Crystal record: LiPbCl3 (Pm)

LiPbCl3 was modelled from AgPbBr3 (Pm) by replacing Br by Cl, then replacing Ag by Li.

How was it computed?
Our DFT code relaxed the cell in r2SCAN, with our DFT code's soft PAW datasets, plane waves to 500 eV, Gaussian smearing of 0.02 eV. That geometry also served for the hybrid HSE06 (our DFT code). A copy was also relaxed with PBEsol (our DFT code).

Computing times, on virtual CPUs of a shared AMD EPYC server
Method | k-points | One run
r2SCAN (our DFT code) | 5×6×4 | 50 s on 1 CPU
PBEsol (our DFT code) | 5×6×4 | 29 s on 1 CPU
mBJ (VASP) | 5×6×4 | not given
TASK (VASP) | 5×6×4 | not given
HSE06 (our DFT code) | 3×4×2 | 36 s on 1 CPU
HISS (our DFT code) | 3×4×2 | 38 s on 1 CPU
One run is the wall time to compute the 5-atom cell from scratch, at fixed geometry with those k-points, plus any analysis of its bands, orbitals and charges, which differs between methods.

Spin-orbit coupling is left out of the properties listed below, though the crystal holds Pb.

Where are the atoms?
data_LiPbCl3
_symmetry_space_group_name_H-M 'Pm'
_symmetry_Int_Tables_number 6
_cell_length_a 5.495
_cell_length_b 4.306
_cell_length_c 6.284
_cell_angle_alpha 90
_cell_angle_beta 102.71
_cell_angle_gamma 90
loop_
_atom_site_label
_atom_site_fract_x
_atom_site_fract_y
_atom_site_fract_z
Cl1 0.9192 0 0.6164
Cl2 0.5137 0 0.0528
Cl3 0.0454 0.5 0.1735
Li1 0.0544 0 0.9965
Pb1 0.6435 0.5 0.3631

What does the calculation predict?
Property | r2SCAN | HSE06 | PBEsol
Band gap (eV) | 4.03 | 4.61 | 3.52
Formation energy (eV/atom) | −1.619 | n/a | −1.430
Volume per atom (Å³) | 29.01 | n/a | 28.55
Mean static permittivity | 12.3 | n/a | 12.1
Bulk modulus (GPa) | n/a | n/a | 12

In r2SCAN the gap is indirect; the valence edge is mainly Cl p; the conduction edge is mainly Pb p. The machine-learned potential SevenNet-0 disagrees on the volume per atom, giving 31.35 Å³. TASK in the program GPAW has no result, as it didn't converge within the allowed steps.

What is known of its stability?
At 0 K, r2SCAN finds no imaginary vibration at the zone centre, though the machine-learned potential SevenNet-0 finds it unstable, with imaginary vibration in a supercell of 80 atoms (down to 26i cm⁻¹).